Relaxed structures: CoPdNi2

One point defect at a time was put into CoPdNi2: Ni-on-Co antisite; Ni vacancy (site 1 of 2); O interstitial. The perfect cell has 32 atoms. Its lattice was held, and the atoms relaxed.

CoPdNi2 (I-4m2), spin-polarized, relaxed in r2SCAN:
{"group": "I-4m2", "cell": {"a": 3.589, "c": 7.32}, "sites": [["Co", "2c", 0, 0.5, 0.25], ["Ni", "2b", 0, 0, 0.5], ["Ni", "2d", 0, 0.5, 0.75], ["Pd", "2a", 0, 0, 0]]}

CoPdNi2 (I-4m2), spin-polarized, relaxed in r2SCAN+rVV10:
{"group": "I-4m2", "cell": {"a": 3.576, "c": 7.289}, "sites": [["Co", "2c", 0, 0.5, 0.25], ["Ni", "2b", 0, 0, 0.5], ["Ni", "2d", 0, 0.5, 0.75], ["Pd", "2a", 0, 0, 0]]}

A neutral Ni-on-Co antisite in CoPdNi2 (I-4m2), 32-atom cell, spin-polarized, relaxed in r2SCAN:
{"group": "P-4m2", "cell": {"a": 7.178, "c": 7.32}, "sites": [["Co", "1b", 0.5, 0.5, 0], ["Co", "2g", 0, 0.5, 0.9995], ["Co", "4i", 0.2498, 0.2498, 0.5], ["Ni", "1a", 0, 0, 0], ["Ni", "1c", 0.5, 0.5, 0.5], ["Ni", "1d", 0, 0, 0.5], ["Ni", "2g", 0, 0.5, 0.4993], ["Ni", "4h", 0.2515, 0.2515, 0], ["Ni", "4j", 0, 0.2494, 0.7503], ["Ni", "4k", 0.2509, 0.5, 0.2492], ["Pd", "4j", 0, 0.2498, 0.2491], ["Pd", "4k", 0.2505, 0.5, 0.7497]]}

A neutral Ni-on-Co antisite in CoPdNi2 (I-4m2), 32-atom cell, spin-polarized, relaxed in PBEsol:
{"group": "P-4m2", "cell": {"a": 7.15, "c": 7.227}, "sites": [["Co", "1b", 0.5, 0.5, 0], ["Co", "2g", 0, 0.5, 0.9998], ["Co", "4i", 0.25, 0.25, 0.5], ["Ni", "1a", 0, 0, 0], ["Ni", "1c", 0.5, 0.5, 0.5], ["Ni", "1d", 0, 0, 0.5], ["Ni", "2g", 0, 0.5, 0.4994], ["Ni", "4h", 0.2513, 0.2513, 0], ["Ni", "4j", 0, 0.2504, 0.749], ["Ni", "4k", 0.2501, 0.5, 0.25], ["Pd", "4j", 0, 0.25, 0.2498], ["Pd", "4k", 0.25, 0.5, 0.7497]]}

A neutral Ni vacancy (site 1 of 2) in CoPdNi2 (I-4m2), 32-atom cell, spin-polarized, relaxed in r2SCAN:
{"group": "P-4m2", "cell": {"a": 7.178, "c": 7.32}, "sites": [["Co", "4j", 0, 0.248, 0.7505], ["Co", "4k", 0.2497, 0.5, 0.2505], ["Ni", "1c", 0.5, 0.5, 0.5], ["Ni", "2g", 0, 0.5, 0.4989], ["Ni", "4h", 0.2502, 0.2502, 0], ["Ni", "4j", 0, 0.2511, 0.2488], ["Ni", "4k", 0.2504, 0.5, 0.7478], ["Pd", "1a", 0, 0, 0], ["Pd", "1b", 0.5, 0.5, 0], ["Pd", "2g", 0, 0.5, 0.9975], ["Pd", "4i", 0.2438, 0.2438, 0.5]]}

A neutral Ni vacancy (site 1 of 2) in CoPdNi2 (I-4m2), 32-atom cell, spin-polarized, relaxed in PBEsol:
{"group": "P-4m2", "cell": {"a": 7.15, "c": 7.227}, "sites": [["Co", "4j", 0, 0.2504, 0.7519], ["Co", "4k", 0.2498, 0.5, 0.2522], ["Ni", "1c", 0.5, 0.5, 0.5], ["Ni", "2g", 0, 0.5, 0.4992], ["Ni", "4h", 0.2507, 0.2507, 0], ["Ni", "4j", 0, 0.2498, 0.2475], ["Ni", "4k", 0.2506, 0.5, 0.7474], ["Pd", "1a", 0, 0, 0], ["Pd", "1b", 0.5, 0.5, 0], ["Pd", "2g", 0, 0.5, 0.9984], ["Pd", "4i", 0.2426, 0.2426, 0.5]]}

A neutral O interstitial in CoPdNi2 (I-4m2), 32-atom cell, spin-polarized, relaxed in r2SCAN:
33
Lattice="7.1785 0 0 0 7.1785 0 0 0 7.3195" pbc="T T T"
Ni 5.384 1.795 0.011
Pd 3.606 3.604 0.001
Pd 7.162 3.604 0.001
Ni 1.795 5.384 0.043
Ni 5.384 5.384 0.039
Pd 3.606 7.164 0.001
Pd 7.162 7.164 0.001
O 1.795 1.795 1.436
Ni 3.675 1.795 1.882
Ni 7.093 1.795 1.882
Co 5.384 3.593 1.853
Co 1.795 3.682 1.866
Ni 3.609 5.384 1.85
Ni 7.159 5.384 1.85
Co 1.795 7.086 1.866
Co 5.384 7.174 1.853
Pd 5.384 1.795 3.673
Ni 3.606 3.602 3.701
Ni 7.162 3.602 3.701
Pd 1.795 5.384 3.665
Pd 5.384 5.384 3.671
Ni 3.606 7.166 3.701
Ni 7.162 7.166 3.701
Pd 1.795 1.795 3.849
Co 3.69 1.795 5.498
Co 7.077 1.795 5.498
Ni 5.384 3.604 5.497
Ni 1.795 3.698 5.489
Co 3.594 5.384 5.501
Co 7.174 5.384 5.501
Ni 1.795 7.069 5.489
Ni 5.384 7.164 5.497
Ni 1.795 1.795 6.917

A neutral O interstitial in CoPdNi2 (I-4m2), 32-atom cell, spin-polarized, relaxed in PBEsol:
33
Lattice="7.1499 0 0 0 7.1499 0 0 0 7.227" pbc="T T T"
Ni 5.362 1.787 0.004
Pd 3.586 3.588 0
Pd 7.139 3.588 0
Ni 1.787 5.362 0.036
Ni 5.362 5.362 0.031
Pd 3.586 7.137 0
Pd 7.139 7.137 0
O 1.787 1.787 1.455
Co 1.787 3.647 1.848
Co 5.362 3.578 1.825
Ni 3.586 5.362 1.825
Ni 7.138 5.362 1.825
Co 1.787 7.078 1.848
Co 5.362 7.147 1.825
Ni 3.655 1.787 1.852
Ni 7.07 1.787 1.852
Pd 5.362 1.787 3.626
Pd 1.787 5.362 3.613
Pd 5.362 5.362 3.625
Ni 3.59 3.59 3.654
Ni 7.135 3.59 3.654
Ni 3.59 7.135 3.654
Ni 7.135 7.135 3.654
Pd 1.787 1.787 3.789
Co 3.661 1.787 5.423
Co 7.063 1.787 5.423
Ni 5.362 3.582 5.431
Ni 1.787 3.671 5.418
Co 3.581 5.362 5.43
Co 7.144 5.362 5.43
Ni 1.787 7.053 5.418
Ni 5.362 7.143 5.431
Ni 1.787 1.787 6.86

A neutral O interstitial in CoPdNi2 (I-4m2), 32-atom cell, spin-polarized, relaxed in r2SCAN+rVV10:
33
Lattice="7.1529 0 0 0 7.1529 0 0 0 7.2886" pbc="T T T"
Ni 5.365 1.788 0.01
Pd 3.591 3.589 0.002
Pd 7.138 3.589 0.002
Ni 1.788 5.365 0.04
Ni 5.365 5.365 0.039
Pd 3.591 7.141 0.002
Pd 7.138 7.141 0.002
O 1.788 1.788 1.435
Co 5.365 3.581 1.845
Ni 3.597 5.365 1.842
Ni 7.133 5.365 1.842
Co 5.365 7.149 1.845
Ni 3.662 1.788 1.873
Ni 7.067 1.788 1.873
Co 1.788 3.671 1.859
Co 1.788 7.059 1.859
Pd 5.365 1.788 3.658
Ni 3.593 3.589 3.684
Ni 7.137 3.589 3.684
Pd 1.788 5.365 3.651
Pd 5.365 5.365 3.656
Ni 3.593 7.14 3.684
Ni 7.137 7.14 3.684
Pd 1.788 1.788 3.828
Co 3.675 1.788 5.473
Co 7.054 1.788 5.473
Ni 5.365 3.591 5.474
Ni 1.788 3.682 5.465
Co 3.582 5.365 5.479
Co 7.147 5.365 5.479
Ni 1.788 7.047 5.465
Ni 5.365 7.139 5.474
Ni 1.788 1.788 6.891
